Crystal record: CoNiVSi3 (I212121)

This crystal was derived from Co2WSi3 (P-4m2; itself made from CoSi2 by substitution) by replacing W by V, then replacing 50% of the Co by Ni in an ordered pattern.

Method
r2SCAN: meta-GGA DFT (our DFT code), gave the structure
HSE06: hybrid DFT (our DFT code), relaxed for itself
PBEsol: plane-wave DFT (our DFT code), relaxed for itself
PET-OMat-S: machine-learned potential, relaxed for itself

Computing times, on virtual CPUs of a shared AMD EPYC server
Method | k-points | One run
r2SCAN (our DFT code) | 7×7×7 | 2.6 min on 1 CPU
r2SCAN (VASP) | 7×7×7 | not given
PBEsol (our DFT code) | 7×7×7 | 1.8 min on 1 CPU
MVS (VASP) | 7×7×7 | not given
r2SCAN+rVV10 (our DFT code) | 7×7×7 | 2.4 min on 1 CPU
HSEsol (VASP) | 6×6×6 | not given
HSE06 (our DFT code) | 7×7×7 | 4 min on 16 CPUs
PET-OMat-S | n/a | under 1 s on 1 CPU
One run is the wall time to compute the 12-atom cell from scratch, at fixed geometry with those k-points, plus any analysis of its bands, orbitals and charges, which differs between methods. HSEsol (VASP) takes its exact exchange from every second k-point along each axis.

The properties listed below are for a state with no moment on Co or Ni.

Structure
data_CoNiVSi3
_symmetry_space_group_name_H-M 'I212121'
_symmetry_Int_Tables_number 24
_cell_length_a 5.368
_cell_length_b 5.378
_cell_length_c 10.783
_cell_angle_alpha 90
_cell_angle_beta 90
_cell_angle_gamma 90
loop_
_atom_site_label
_atom_site_fract_x
_atom_site_fract_y
_atom_site_fract_z
Si1 0.25 0.9966 0
Si2 0.7485 0 0.25
Si3 0.25 0.508 0
Co1 0 0.25 0.3718
Ni1 0 0.25 0.8755
V1 0.2442 0 0.25

Properties
Property | Method and value
Band gap (eV) | r2SCAN gives 0.25, HSE06 gives 0.47, PBEsol gives 0.09
Formation energy (eV/atom) | r2SCAN gives −0.441, HSE06 gives −0.397, PBEsol gives −0.522, PET-OMat-S gives −0.433
Volume per atom (Å³) | r2SCAN gives 12.97, HSE06 gives 12.82, PBEsol gives 12.90, PET-OMat-S gives 13.25
Bulk modulus (GPa) | HSE06 gives 198, PBEsol gives 191, PET-OMat-S gives 157
Harmonic-mean electron mass (m_e) | HSE06 gives 0.839
Shear modulus (GPa) | HSE06 gives 101, PBEsol gives 96, PET-OMat-S gives 73

Stability
At 0 K, r2SCAN finds no imaginary vibration at the zone centre. Its r2SCAN energy of mixing from Co2VSi3 and Ni2VSi3 in the P-4m2 structure is −52 meV/atom.